Hf2Sn2S7Te (Pm)

This crystal was built from Ti2Sn2S7Te (Pm; itself made from SnS2 by substitution) by replacing Ti by Hf.

VASP relaxed the cell in PBE+D3(BJ), with PBE PAW potentials (S, Sn_d, Te, Hf_pv), a 450 eV cutoff, Gaussian smearing of 0.1 eV.

Computing times, on virtual CPUs of a shared server
Method | k-points | One run
PBE+D3(BJ) (VASP) | 5×8×3 | 3.5 min on 2 CPUs
SCAN (VASP) | 5×8×3 | 3.6 min on 6 CPUs
One run is the wall time to compute the 12-atom cell from scratch, at fixed geometry with those k-points, plus any analysis of its bands, orbitals and charges, which differs between methods.

The formation energy's elemental references include the S8 molecule.

The crystal is monoclinic (Pm). Its primitive cell in POSCAR format:
Hf2Sn2S7Te
1.0
-6.3493 0 -0.0197
0 -3.6639 0
0.0385 0 12.0301
S Hf Sn Te
7 2 2 1
Direct
0.8403 0.5 0.7415
0.6631 0 0.2542
0.9957 0 0.0203
0.9984 0 0.4937
0.3335 0 0.7398
0.1685 0.5 0.2579
0.5036 0.5 0.4953
0.8372 0.5 0.1396
0.3249 0 0.1422
0.6692 0 0.6193
0.1687 0.5 0.6156
0.4967 0.5 0.9805

Sn has 6 S at 2.58 to 2.59 Å.

Property | PBE+D3(BJ)
Formation energy (eV/atom) | −0.993
Volume per atom (Å³) | 23.32

It has no band gap in PBE+D3(BJ).